Relaxed structures: La3Cu

In La3Cu, every Cu atom was replaced by Zn, Ag or Au. Each began in the structure of La3Cu, and the atoms and the lattice relaxed within its symmetry.

La3Cu (P4/mmm), relaxed in r2SCAN+D4:
{"group": "P4/mmm", "cell": {"a": 3.675, "c": 8.887}, "sites": [["Cu", "1b", 0, 0, 0.5], ["La", "1a", 0, 0, 0], ["La", "2h", 0.5, 0.5, 0.3029]]}

La3Zn (P4/mmm), relaxed in r2SCAN:
{"group": "P4/mmm", "cell": {"a": 3.792, "c": 8.842}, "sites": [["La", "1a", 0, 0, 0], ["La", "2h", 0.5, 0.5, 0.2963], ["Zn", "1b", 0, 0, 0.5]]}

La3Zn (P4/mmm), relaxed in PBEsol:
{"group": "P4/mmm", "cell": {"a": 3.709, "c": 8.576}, "sites": [["La", "1a", 0, 0, 0], ["La", "2h", 0.5, 0.5, 0.2904], ["Zn", "1b", 0, 0, 0.5]]}

La3Zn (P4/mmm), relaxed in r2SCAN+D4:
{"group": "P4/mmm", "cell": {"a": 3.78, "c": 8.764}, "sites": [["La", "1a", 0, 0, 0], ["La", "2h", 0.5, 0.5, 0.2951], ["Zn", "1b", 0, 0, 0.5]]}

La3Ag (P4/mmm), relaxed in PBEsol:
{"group": "P4/mmm", "cell": {"a": 3.708, "c": 8.657}, "sites": [["Ag", "1b", 0, 0, 0.5], ["La", "1a", 0, 0, 0], ["La", "2h", 0.5, 0.5, 0.2821]]}

La3Ag (P4/mmm), relaxed in r2SCAN+D4:
{"group": "P4/mmm", "cell": {"a": 3.787, "c": 8.763}, "sites": [["Ag", "1b", 0, 0, 0.5], ["La", "1a", 0, 0, 0], ["La", "2h", 0.5, 0.5, 0.2836]]}

La3Au (P4/mmm), relaxed in PBEsol:
{"group": "P4/mmm", "cell": {"a": 3.728, "c": 8.486}, "sites": [["Au", "1b", 0, 0, 0.5], ["La", "1a", 0, 0, 0], ["La", "2h", 0.5, 0.5, 0.2881]]}

La3Au (P4/mmm), relaxed in r2SCAN+D4:
{"group": "P4/mmm", "cell": {"a": 3.792, "c": 8.619}, "sites": [["Au", "1b", 0, 0, 0.5], ["La", "1a", 0, 0, 0], ["La", "2h", 0.5, 0.5, 0.2897]]}

La3Ag (P4/mmm), held on the lattice of La3Cu, relaxed in r2SCAN:
{"group": "P4/mmm", "cell": {"a": 3.689, "c": 9.004}, "sites": [["Ag", "1b", 0, 0, 0.5], ["La", "1a", 0, 0, 0], ["La", "2h", 0.5, 0.5, 0.282]]}

La3Ag (P4/mmm), held on the lattice of La3Cu, relaxed in PBEsol:
{"group": "P4/mmm", "cell": {"a": 3.625, "c": 8.518}, "sites": [["Ag", "1b", 0, 0, 0.5], ["La", "1a", 0, 0, 0], ["La", "2h", 0.5, 0.5, 0.2776]]}

La3Ag (P4/mmm), held on the lattice of La3Cu, relaxed in r2SCAN+D4:
{"group": "P4/mmm", "cell": {"a": 3.675, "c": 8.887}, "sites": [["Ag", "1b", 0, 0, 0.5], ["La", "1a", 0, 0, 0], ["La", "2h", 0.5, 0.5, 0.2806]]}
